Relaxed structures: SrAg2GaSn

In SrAg2GaSn, every Sn atom was replaced by Al, Zn or In. Each began in the structure of SrAg2GaSn, and the atoms and the lattice relaxed within its symmetry.

SrAg2GaSn (Imm2), relaxed in BEEF-vdW (VASP):
{"group": "Imm2", "cell": {"a": 4.467, "b": 4.682, "c": 11.974}, "sites": [["Ag", "2a", 0, 0, 0.6079], ["Ag", "2b", 0, 0.5, 0.2708], ["Ga", "2a", 0, 0, 0.3902], ["Sn", "2b", 0, 0.5, 0.7474], ["Sr", "2a", 0, 0, 0.9988]]}

SrAg2GaSn (Imm2), relaxed in rev-vdW-DF2 (VASP):
{"group": "Imm2", "cell": {"a": 4.367, "b": 4.551, "c": 11.778}, "sites": [["Ag", "2a", 0, 0, 0.6084], ["Ag", "2b", 0, 0.5, 0.2688], ["Ga", "2a", 0, 0, 0.3917], ["Sn", "2b", 0, 0.5, 0.7464], ["Sr", "2a", 0, 0, 0.9998]]}

SrAg2GaSn (Imm2), relaxed in r2SCAN+D3(BJ) (our DFT code):
{"group": "Imm2", "cell": {"a": 4.36, "b": 4.546, "c": 11.602}, "sites": [["Ag", "2a", 0, 0, 0.6089], ["Ag", "2b", 0, 0.5, 0.2688], ["Ga", "2a", 0, 0, 0.3902], ["Sn", "2b", 0, 0.5, 0.7477], ["Sr", "2a", 0, 0, 0.9995]]}

SrAg2GaSn (Imm2), relaxed in HSE06 (our DFT code):
{"group": "Imm2", "cell": {"a": 4.406, "b": 4.588, "c": 11.826}, "sites": [["Ag", "2a", 0, 0, 0.608], ["Ag", "2b", 0, 0.5, 0.2692], ["Ga", "2a", 0, 0, 0.3898], ["Sn", "2b", 0, 0.5, 0.7484], ["Sr", "2a", 0, 0, 0.9997]]}

SrAg2GaSn (Imm2), relaxed in LDA (SIESTA):
{"group": "Imm2", "cell": {"a": 4.278, "b": 4.447, "c": 11.57}, "sites": [["Ag", "2a", 0, 0, 0.6083], ["Ag", "2b", 0, 0.5, 0.2665], ["Ga", "2a", 0, 0, 0.392], ["Sn", "2b", 0, 0.5, 0.7477], ["Sr", "2a", 0, 0, 0.0006]]}

SrAg2GaAl (Imm2), relaxed in PBEsol (our DFT code):
{"group": "Imm2", "cell": {"a": 4.369, "b": 4.439, "c": 11.064}, "sites": [["Ag", "2a", 0, 0, 0.6154], ["Ag", "2b", 0, 0.5, 0.265], ["Al", "2b", 0, 0.5, 0.7506], ["Ga", "2a", 0, 0, 0.3832], ["Sr", "2a", 0, 0, 0.0009]]}

SrAg2GaAl (Imm2), relaxed in BEEF-vdW (VASP):
{"group": "Imm2", "cell": {"a": 4.458, "b": 4.613, "c": 11.31}, "sites": [["Ag", "2a", 0, 0, 0.6147], ["Ag", "2b", 0, 0.5, 0.2674], ["Al", "2b", 0, 0.5, 0.7513], ["Ga", "2a", 0, 0, 0.3807], ["Sr", "2a", 0, 0, 0.0009]]}

SrAg2GaAl (Imm2), relaxed in rev-vdW-DF2 (VASP):
{"group": "Imm2", "cell": {"a": 4.4, "b": 4.504, "c": 11.116}, "sites": [["Ag", "2a", 0, 0, 0.6153], ["Ag", "2b", 0, 0.5, 0.266], ["Al", "2b", 0, 0.5, 0.7504], ["Ga", "2a", 0, 0, 0.3822], ["Sr", "2a", 0, 0, 0.0011]]}

SrAg2GaAl (Imm2), relaxed in r2SCAN+D3(BJ) (our DFT code):
{"group": "Imm2", "cell": {"a": 4.405, "b": 4.521, "c": 10.879}, "sites": [["Ag", "2a", 0, 0, 0.6164], ["Ag", "2b", 0, 0.5, 0.2667], ["Al", "2b", 0, 0.5, 0.7511], ["Ga", "2a", 0, 0, 0.3798], ["Sr", "2a", 0, 0, 0.0011]]}

SrAg2GaAl (Imm2), relaxed in HSE06 (our DFT code):
{"group": "Imm2", "cell": {"a": 4.46, "b": 4.576, "c": 11.056}, "sites": [["Ag", "2a", 0, 0, 0.6165], ["Ag", "2b", 0, 0.5, 0.2678], ["Al", "2b", 0, 0.5, 0.7507], ["Ga", "2a", 0, 0, 0.3794], ["Sr", "2a", 0, 0, 0.0007]]}

SrAg2GaAl (Imm2), relaxed in LDA (SIESTA):
{"group": "Imm2", "cell": {"a": 4.299, "b": 4.327, "c": 11.152}, "sites": [["Ag", "2a", 0, 0, 0.6142], ["Ag", "2b", 0, 0.5, 0.2625], ["Al", "2b", 0, 0.5, 0.7517], ["Ga", "2a", 0, 0, 0.3855], ["Sr", "2a", 0, 0, 0.0012]]}

SrAg2GaZn (Imm2), unstable to distortion according to a learned potential, relaxed in PBEsol (our DFT code):
{"group": "Imm2", "cell": {"a": 4.445, "b": 4.508, "c": 10.62}, "sites": [["Ag", "2a", 0, 0, 0.3827], ["Ag", "2b", 0, 0.5, 0.2398], ["Ga", "2a", 0, 0, 0.6228], ["Sr", "2a", 0, 0, 0.9969], ["Zn", "2b", 0, 0.5, 0.7428]]}

SrAg2GaZn (Imm2), unstable to distortion according to a learned potential, relaxed in BEEF-vdW (VASP):
{"group": "Imm2", "cell": {"a": 4.563, "b": 4.612, "c": 11.159}, "sites": [["Ag", "2a", 0, 0, 0.3852], ["Ag", "2b", 0, 0.5, 0.2392], ["Ga", "2a", 0, 0, 0.6211], ["Sr", "2a", 0, 0, 0.9979], ["Zn", "2b", 0, 0.5, 0.7415]]}

SrAg2GaZn (Imm2), unstable to distortion according to a learned potential, relaxed in rev-vdW-DF2 (VASP):
{"group": "Imm2", "cell": {"a": 4.451, "b": 4.537, "c": 10.862}, "sites": [["Ag", "2a", 0, 0, 0.3842], ["Ag", "2b", 0, 0.5, 0.2404], ["Ga", "2a", 0, 0, 0.6211], ["Sr", "2a", 0, 0, 0.997], ["Zn", "2b", 0, 0.5, 0.7421]]}

SrAg2GaZn (Imm2), unstable to distortion according to a learned potential, relaxed in r2SCAN+D3(BJ) (our DFT code):
{"group": "Imm2", "cell": {"a": 4.517, "b": 4.517, "c": 10.497}, "sites": [["Ag", "2a", 0, 0, 0.3822], ["Ag", "2b", 0, 0.5, 0.2385], ["Ga", "2a", 0, 0, 0.6258], ["Sr", "2a", 0, 0, 0.9965], ["Zn", "2b", 0, 0.5, 0.7419]]}

SrAg2GaZn (Imm2), unstable to distortion according to a learned potential, relaxed in HSE06 (our DFT code):
{"group": "Imm2", "cell": {"a": 4.641, "b": 4.717, "c": 10.345}, "sites": [["Ag", "2a", 0, 0, 0.6196], ["Ag", "2b", 0, 0.5, 0.2651], ["Ga", "2a", 0, 0, 0.3686], ["Sr", "2a", 0, 0, 0.0044], ["Zn", "2b", 0, 0.5, 0.7574]]}

SrAg2GaZn (Imm2), unstable to distortion according to a learned potential, relaxed in LDA (SIESTA) (doubtful: it relaxed to a cell whose proportions differ from the given one's by over 8%):
{"group": "Imm2", "cell": {"a": 4.288, "b": 4.305, "c": 11.015}, "sites": [["Ag", "2a", 0, 0, 0.3855], ["Ag", "2b", 0, 0.5, 0.2392], ["Ga", "2a", 0, 0, 0.6164], ["Sr", "2a", 0, 0, 0.9979], ["Zn", "2b", 0, 0.5, 0.7459]]}

SrAg2GaIn (Imm2), relaxed in PBEsol (our DFT code):
{"group": "Imm2", "cell": {"a": 4.44, "b": 4.52, "c": 11.384}, "sites": [["Ag", "2a", 0, 0, 0.6105], ["Ag", "2b", 0, 0.5, 0.266], ["Ga", "2a", 0, 0, 0.388], ["In", "2b", 0, 0.5, 0.75], ["Sr", "2a", 0, 0, 0.0007]]}

SrAg2GaIn (Imm2), relaxed in BEEF-vdW (VASP):
{"group": "Imm2", "cell": {"a": 4.553, "b": 4.707, "c": 11.767}, "sites": [["Ag", "2a", 0, 0, 0.6095], ["Ag", "2b", 0, 0.5, 0.2695], ["Ga", "2a", 0, 0, 0.3877], ["In", "2b", 0, 0.5, 0.7493], ["Sr", "2a", 0, 0, 0.9992]]}

SrAg2GaIn (Imm2), relaxed in rev-vdW-DF2 (VASP):
{"group": "Imm2", "cell": {"a": 4.474, "b": 4.59, "c": 11.467}, "sites": [["Ag", "2a", 0, 0, 0.6103], ["Ag", "2b", 0, 0.5, 0.2674], ["Ga", "2a", 0, 0, 0.3877], ["In", "2b", 0, 0.5, 0.7492], ["Sr", "2a", 0, 0, 0.0005]]}

SrAg2GaIn (Imm2), relaxed in r2SCAN+D3(BJ) (our DFT code):
{"group": "Imm2", "cell": {"a": 4.455, "b": 4.589, "c": 11.307}, "sites": [["Ag", "2a", 0, 0, 0.611], ["Ag", "2b", 0, 0.5, 0.2683], ["Ga", "2a", 0, 0, 0.3862], ["In", "2b", 0, 0.5, 0.7495], ["Sr", "2a", 0, 0, 0.0001]]}

SrAg2GaIn (Imm2), relaxed in HSE06 (our DFT code):
{"group": "Imm2", "cell": {"a": 4.541, "b": 4.672, "c": 11.388}, "sites": [["Ag", "2a", 0, 0, 0.6117], ["Ag", "2b", 0, 0.5, 0.2704], ["Ga", "2a", 0, 0, 0.3847], ["In", "2b", 0, 0.5, 0.7488], ["Sr", "2a", 0, 0, 0.9996]]}

SrAg2GaIn (Imm2), relaxed in LDA (SIESTA):
{"group": "Imm2", "cell": {"a": 4.372, "b": 4.432, "c": 11.363}, "sites": [["Ag", "2a", 0, 0, 0.6098], ["Ag", "2b", 0, 0.5, 0.2636], ["Ga", "2a", 0, 0, 0.3891], ["In", "2b", 0, 0.5, 0.7511], ["Sr", "2a", 0, 0, 0.0014]]}

SrAg2GaAl (Imm2), held on the lattice of SrAg2GaSn, relaxed in r2SCAN (our DFT code):
{"group": "Imm2", "cell": {"a": 4.411, "b": 4.587, "c": 11.626}, "sites": [["Ag", "2a", 0, 0, 0.6154], ["Ag", "2b", 0, 0.5, 0.2679], ["Al", "2b", 0, 0.5, 0.7516], ["Ga", "2a", 0, 0, 0.3807], ["Sr", "2a", 0, 0, 0.9995]]}

SrAg2GaAl (Imm2), held on the lattice of SrAg2GaSn, relaxed in PBEsol (our DFT code):
{"group": "Imm2", "cell": {"a": 4.332, "b": 4.495, "c": 11.666}, "sites": [["Ag", "2a", 0, 0, 0.614], ["Ag", "2b", 0, 0.5, 0.2664], ["Al", "2b", 0, 0.5, 0.7505], ["Ga", "2a", 0, 0, 0.3843], ["Sr", "2a", 0, 0, 0.9998]]}

SrAg2GaAl (Imm2), held on the lattice of SrAg2GaSn, relaxed in BEEF-vdW (VASP):
{"group": "Imm2", "cell": {"a": 4.468, "b": 4.684, "c": 11.971}, "sites": [["Ag", "2a", 0, 0, 0.6139], ["Ag", "2b", 0, 0.5, 0.2685], ["Al", "2b", 0, 0.5, 0.7518], ["Ga", "2a", 0, 0, 0.3813], ["Sr", "2a", 0, 0, 0.9996]]}

SrAg2GaAl (Imm2), held on the lattice of SrAg2GaSn, relaxed in rev-vdW-DF2 (VASP):
{"group": "Imm2", "cell": {"a": 4.368, "b": 4.552, "c": 11.774}, "sites": [["Ag", "2a", 0, 0, 0.6137], ["Ag", "2b", 0, 0.5, 0.2671], ["Al", "2b", 0, 0.5, 0.7506], ["Ga", "2a", 0, 0, 0.3836], ["Sr", "2a", 0, 0, 0.0001]]}

SrAg2GaAl (Imm2), held on the lattice of SrAg2GaSn, relaxed in r2SCAN+D3(BJ) (our DFT code):
{"group": "Imm2", "cell": {"a": 4.362, "b": 4.546, "c": 11.599}, "sites": [["Ag", "2a", 0, 0, 0.6144], ["Ag", "2b", 0, 0.5, 0.2676], ["Al", "2b", 0, 0.5, 0.7519], ["Ga", "2a", 0, 0, 0.3817], ["Sr", "2a", 0, 0, 0.9996]]}

SrAg2GaAl (Imm2), held on the lattice of SrAg2GaSn, relaxed in HSE06 (our DFT code):
{"group": "Imm2", "cell": {"a": 4.407, "b": 4.588, "c": 11.824}, "sites": [["Ag", "2a", 0, 0, 0.6144], ["Ag", "2b", 0, 0.5, 0.2695], ["Al", "2b", 0, 0.5, 0.7509], ["Ga", "2a", 0, 0, 0.3813], ["Sr", "2a", 0, 0, 0.9989]]}

SrAg2GaAl (Imm2), held on the lattice of SrAg2GaSn, relaxed in LDA (SIESTA):
{"group": "Imm2", "cell": {"a": 4.278, "b": 4.447, "c": 11.57}, "sites": [["Ag", "2a", 0, 0, 0.614], ["Ag", "2b", 0, 0.5, 0.2655], ["Al", "2b", 0, 0.5, 0.7498], ["Ga", "2a", 0, 0, 0.3855], ["Sr", "2a", 0, 0, 0.0004]]}
